Relaxed structures: FeRh3Al2

A uniaxial stress strained FeRh3Al2 along [100]. Positive strain is tensile. The atoms and the rest of the lattice relaxed, so that the only stress is the imposed one.

FeRh3Al2 (P4/mmm), spin-polarized, relaxed in optPBE-vdW (VASP):
{"group": "P4/mmm", "cell": {"a": 2.99, "c": 9.124}, "sites": [["Al", "2g", 0, 0, 0.3321], ["Fe", "1a", 0, 0, 0], ["Rh", "1d", 0.5, 0.5, 0.5], ["Rh", "2h", 0.5, 0.5, 0.1715]]}

FeRh3Al2 (P4/mmm), spin-polarized, relaxed in HISS (our DFT code):
{"group": "P4/mmm", "cell": {"a": 2.987, "c": 8.855}, "sites": [["Al", "2g", 0, 0, 0.334], ["Fe", "1a", 0, 0, 0], ["Rh", "1d", 0.5, 0.5, 0.5], ["Rh", "2h", 0.5, 0.5, 0.1673]]}

FeRh3Al2 (P4/mmm), -3% uniaxial strain along [100], spin-polarized, relaxed in r2SCAN (our DFT code):
{"group": "Pmmm", "cell": {"a": 2.887, "b": 2.993, "c": 9.106}, "sites": [["Al", "2q", 0, 0, 0.3334], ["Fe", "1a", 0, 0, 0], ["Rh", "1h", 0.5, 0.5, 0.5], ["Rh", "2t", 0.5, 0.5, 0.1709]]}

FeRh3Al2 (P4/mmm), -3% uniaxial strain along [100], spin-polarized, relaxed in PBEsol (our DFT code):
{"group": "Pmmm", "cell": {"a": 2.865, "b": 2.978, "c": 9.088}, "sites": [["Al", "2q", 0, 0, 0.3322], ["Fe", "1a", 0, 0, 0], ["Rh", "1h", 0.5, 0.5, 0.5], ["Rh", "2t", 0.5, 0.5, 0.1707]]}

FeRh3Al2 (P4/mmm), -3% uniaxial strain along [100], spin-polarized, relaxed in optPBE-vdW (VASP):
{"group": "Pmmm", "cell": {"a": 2.9, "b": 3.012, "c": 9.238}, "sites": [["Al", "2q", 0, 0, 0.3326], ["Fe", "1a", 0, 0, 0], ["Rh", "1h", 0.5, 0.5, 0.5], ["Rh", "2t", 0.5, 0.5, 0.1726]]}

FeRh3Al2 (P4/mmm), -3% uniaxial strain along [100], spin-polarized, relaxed in HSE06 (our DFT code):
{"group": "Pmmm", "cell": {"a": 2.893, "b": 3.015, "c": 8.999}, "sites": [["Al", "2q", 0, 0, 0.3334], ["Fe", "1a", 0, 0, 0], ["Rh", "1h", 0.5, 0.5, 0.5], ["Rh", "2t", 0.5, 0.5, 0.1703]]}

FeRh3Al2 (P4/mmm), -1.5% uniaxial strain along [100], spin-polarized, relaxed in r2SCAN (our DFT code):
{"group": "Pmmm", "cell": {"a": 2.931, "b": 2.985, "c": 9.045}, "sites": [["Al", "2q", 0, 0, 0.3331], ["Fe", "1a", 0, 0, 0], ["Rh", "1h", 0.5, 0.5, 0.5], ["Rh", "2t", 0.5, 0.5, 0.1703]]}

FeRh3Al2 (P4/mmm), -1.5% uniaxial strain along [100], spin-polarized, relaxed in PBEsol (our DFT code):
{"group": "Pmmm", "cell": {"a": 2.909, "b": 2.966, "c": 9.036}, "sites": [["Al", "2q", 0, 0, 0.332], ["Fe", "1a", 0, 0, 0], ["Rh", "1h", 0.5, 0.5, 0.5], ["Rh", "2t", 0.5, 0.5, 0.1703]]}

FeRh3Al2 (P4/mmm), -1.5% uniaxial strain along [100], spin-polarized, relaxed in optPBE-vdW (VASP):
{"group": "Pmmm", "cell": {"a": 2.945, "b": 3.002, "c": 9.179}, "sites": [["Al", "2q", 0, 0, 0.3324], ["Fe", "1a", 0, 0, 0], ["Rh", "1h", 0.5, 0.5, 0.5], ["Rh", "2t", 0.5, 0.5, 0.1721]]}

FeRh3Al2 (P4/mmm), -1.5% uniaxial strain along [100], spin-polarized, relaxed in HSE06 (our DFT code):
{"group": "Pmmm", "cell": {"a": 2.937, "b": 2.998, "c": 8.974}, "sites": [["Al", "2q", 0, 0, 0.3331], ["Fe", "1a", 0, 0, 0], ["Rh", "1h", 0.5, 0.5, 0.5], ["Rh", "2t", 0.5, 0.5, 0.1703]]}

FeRh3Al2 (P4/mmm), -1.5% uniaxial strain along [100], spin-polarized, relaxed in HISS (our DFT code):
{"group": "Pmmm", "cell": {"a": 2.942, "b": 2.981, "c": 8.969}, "sites": [["Al", "2q", 0, 0, 0.3324], ["Fe", "1a", 0, 0, 0], ["Rh", "1h", 0.5, 0.5, 0.5], ["Rh", "2t", 0.5, 0.5, 0.1727]]}

FeRh3Al2 (P4/mmm), +1.5% uniaxial strain along [100], spin-polarized, relaxed in r2SCAN (our DFT code):
{"group": "Pmmm", "cell": {"a": 2.965, "b": 3.021, "c": 8.933}, "sites": [["Al", "2q", 0, 0, 0.3327], ["Fe", "1a", 0, 0, 0], ["Rh", "1h", 0.5, 0.5, 0.5], ["Rh", "2t", 0.5, 0.5, 0.1688]]}

FeRh3Al2 (P4/mmm), +1.5% uniaxial strain along [100], spin-polarized, relaxed in PBEsol (our DFT code):
{"group": "Pmmm", "cell": {"a": 2.941, "b": 2.998, "c": 8.929}, "sites": [["Al", "2q", 0, 0, 0.3314], ["Fe", "1a", 0, 0, 0], ["Rh", "1h", 0.5, 0.5, 0.5], ["Rh", "2t", 0.5, 0.5, 0.1691]]}

FeRh3Al2 (P4/mmm), +1.5% uniaxial strain along [100], spin-polarized, relaxed in optPBE-vdW (VASP):
{"group": "Pmmm", "cell": {"a": 2.978, "b": 3.035, "c": 9.066}, "sites": [["Al", "2q", 0, 0, 0.3318], ["Fe", "1a", 0, 0, 0], ["Rh", "1h", 0.5, 0.5, 0.5], ["Rh", "2t", 0.5, 0.5, 0.1708]]}

FeRh3Al2 (P4/mmm), +1.5% uniaxial strain along [100], spin-polarized, relaxed in HSE06 (our DFT code):
{"group": "Pmmm", "cell": {"a": 2.956, "b": 3.027, "c": 8.912}, "sites": [["Al", "2q", 0, 0, 0.333], ["Fe", "1a", 0, 0, 0], ["Rh", "1h", 0.5, 0.5, 0.5], ["Rh", "2t", 0.5, 0.5, 0.1697]]}

FeRh3Al2 (P4/mmm), +1.5% uniaxial strain along [100], spin-polarized, relaxed in HISS (our DFT code):
{"group": "Pmmm", "cell": {"a": 2.944, "b": 3.032, "c": 8.908}, "sites": [["Al", "2q", 0, 0, 0.3319], ["Fe", "1a", 0, 0, 0], ["Rh", "1h", 0.5, 0.5, 0.5], ["Rh", "2t", 0.5, 0.5, 0.1721]]}

FeRh3Al2 (P4/mmm), +3% uniaxial strain along [100], spin-polarized, relaxed in r2SCAN (our DFT code):
{"group": "Pmmm", "cell": {"a": 2.952, "b": 3.065, "c": 8.871}, "sites": [["Al", "2q", 0, 0, 0.3326], ["Fe", "1a", 0, 0, 0], ["Rh", "1h", 0.5, 0.5, 0.5], ["Rh", "2t", 0.5, 0.5, 0.1678]]}

FeRh3Al2 (P4/mmm), +3% uniaxial strain along [100], spin-polarized, relaxed in PBEsol (our DFT code):
{"group": "Pmmm", "cell": {"a": 2.928, "b": 3.042, "c": 8.868}, "sites": [["Al", "2q", 0, 0, 0.3311], ["Fe", "1a", 0, 0, 0], ["Rh", "1h", 0.5, 0.5, 0.5], ["Rh", "2t", 0.5, 0.5, 0.1682]]}

FeRh3Al2 (P4/mmm), +3% uniaxial strain along [100], spin-polarized, relaxed in optPBE-vdW (VASP):
{"group": "Pmmm", "cell": {"a": 2.966, "b": 3.08, "c": 9.002}, "sites": [["Al", "2q", 0, 0, 0.3314], ["Fe", "1a", 0, 0, 0], ["Rh", "1h", 0.5, 0.5, 0.5], ["Rh", "2t", 0.5, 0.5, 0.1698]]}

FeRh3Al2 (P4/mmm), +3% uniaxial strain along [100], spin-polarized, relaxed in HSE06 (our DFT code):
{"group": "Pmmm", "cell": {"a": 2.945, "b": 3.072, "c": 8.864}, "sites": [["Al", "2q", 0, 0, 0.333], ["Fe", "1a", 0, 0, 0], ["Rh", "1h", 0.5, 0.5, 0.5], ["Rh", "2t", 0.5, 0.5, 0.1692]]}

FeRh3Al2 (P4/mmm), +3% uniaxial strain along [100], spin-polarized, relaxed in HISS (our DFT code):
{"group": "Pmmm", "cell": {"a": 2.935, "b": 3.077, "c": 8.866}, "sites": [["Al", "2q", 0, 0, 0.3316], ["Fe", "1a", 0, 0, 0], ["Rh", "1h", 0.5, 0.5, 0.5], ["Rh", "2t", 0.5, 0.5, 0.1716]]}

FeRh3Al2 (P4/mmm), +3% uniaxial strain along [100], other dimensions held, spin-polarized, relaxed in r2SCAN (our DFT code):
{"group": "Pmmm", "cell": {"a": 2.976, "b": 3.065, "c": 8.988}, "sites": [["Al", "2q", 0, 0, 0.3327], ["Fe", "1a", 0, 0, 0], ["Rh", "1h", 0.5, 0.5, 0.5], ["Rh", "2t", 0.5, 0.5, 0.1684]]}

FeRh3Al2 (P4/mmm), +3% uniaxial strain along [100], other dimensions held, spin-polarized, relaxed in PBEsol (our DFT code):
{"group": "Pmmm", "cell": {"a": 2.954, "b": 3.042, "c": 8.986}, "sites": [["Al", "2q", 0, 0, 0.3312], ["Fe", "1a", 0, 0, 0], ["Rh", "1h", 0.5, 0.5, 0.5], ["Rh", "2t", 0.5, 0.5, 0.1687]]}

FeRh3Al2 (P4/mmm), +3% uniaxial strain along [100], other dimensions held, spin-polarized, relaxed in optPBE-vdW (VASP):
{"group": "Pmmm", "cell": {"a": 2.99, "b": 3.08, "c": 9.123}, "sites": [["Al", "2q", 0, 0, 0.3316], ["Fe", "1a", 0, 0, 0], ["Rh", "1h", 0.5, 0.5, 0.5], ["Rh", "2t", 0.5, 0.5, 0.1705]]}

FeRh3Al2 (P4/mmm), +3% uniaxial strain along [100], other dimensions held, spin-polarized, relaxed in HSE06 (our DFT code):
{"group": "Pmmm", "cell": {"a": 2.982, "b": 3.072, "c": 8.934}, "sites": [["Al", "2q", 0, 0, 0.3329], ["Fe", "1a", 0, 0, 0], ["Rh", "1h", 0.5, 0.5, 0.5], ["Rh", "2t", 0.5, 0.5, 0.1694]]}

FeRh3Al2 (P4/mmm), +3% uniaxial strain along [100], other dimensions held, spin-polarized, relaxed in HISS (our DFT code):
{"group": "Pmmm", "cell": {"a": 2.987, "b": 3.077, "c": 8.856}, "sites": [["Al", "2q", 0, 0, 0.3313], ["Fe", "1a", 0, 0, 0], ["Rh", "1h", 0.5, 0.5, 0.5], ["Rh", "2t", 0.5, 0.5, 0.1731]]}
